Computed properties of ZrTaSi2Te2 (Imma)

ZrTaSi2Te2 was derived from TaSiTe (P4/nmm) by replacing 50% of the Ta by Zr in an ordered pattern.

Our DFT code relaxed the cell in r2SCAN+D3(BJ), with our DFT code's soft PAW datasets, plane waves to 500 eV, Gaussian smearing of 0.1 eV. A copy was also relaxed with the hybrid HSE06+D3(BJ) (our DFT code) and rVV10 (our DFT code).

Computing times, on virtual CPUs of a shared AMD EPYC server
Method | k-points | One run
r2SCAN+D3(BJ) (our DFT code) | 6×6×6 | 2 min on 1 CPU
rVV10 (our DFT code) | 6×6×6 | 78 s on 1 CPU
SCAN+rVV10 (VASP) | 6×6×6 | not given
r2SCAN+rVV10 (our DFT code) | 6×6×6 | 80 s on 1 CPU
HSEsol (our DFT code) | 6×6×6 | 58 s on 8 CPUs
HSE06+D3(BJ) (our DFT code) | 6×6×6 | 59 s on 8 CPUs
One run is the wall time to compute the 12-atom cell from scratch, at fixed geometry with those k-points, plus any analysis of its bands, orbitals and charges, which differs between methods.

HSE06+D3(BJ) (our DFT code): In tests on layered crystals, this functional made a layer's own lattice about 1% too small, and put the layers about 3% too close. HSE06+D3(BJ) tends to make a metal's bands too wide and its moments too large, so a GGA is often nearer to measurement. The density of states is a broadened average over interpolated bands, and can be 20% or more from the value at the Fermi level itself.

Formation energy (eV/atom): r2SCAN+D3(BJ) gives −0.680, HSE06+D3(BJ) gives −0.762, rVV10 gives −0.498
Volume per atom (Å³): r2SCAN+D3(BJ) gives 21.56, HSE06+D3(BJ) gives 19.97, rVV10 gives 22.50
Bulk modulus (GPa): HSE06+D3(BJ) gives 80, rVV10 gives 55
Density of states within 0.4 eV of E_F (states/eV per atom): r2SCAN+D3(BJ) gives 0.30, HSE06+D3(BJ) gives 0.26, rVV10 gives 0.34
Shear modulus (GPa): HSE06+D3(BJ) gives 58, rVV10 gives 34

It has no band gap in r2SCAN+D3(BJ), and the states at the Fermi level are mainly Ta d and Zr d. It has none in HSEsol or HSE06+D3(BJ) either.

At 0 K, r2SCAN+D3(BJ) finds no imaginary vibration at the zone centre. Its r2SCAN+D3(BJ) energy of mixing from TaSiTe and ZrSiTe in the P4/nmm structure is +8 meV/atom.

Orthorhombic, Imma (No. 74), with a = 5.075 Å, b = 5.078 Å, c = 20.077 Å
Si 8g (1/4, 0.003, 1/4)
Te 4e (0, 1/4, 0.4213), 4e (0, 3/4, 0.0787)
Zr 4e (0, 1/4, 0.6460)
Ta 4e (0, 1/4, 0.1526)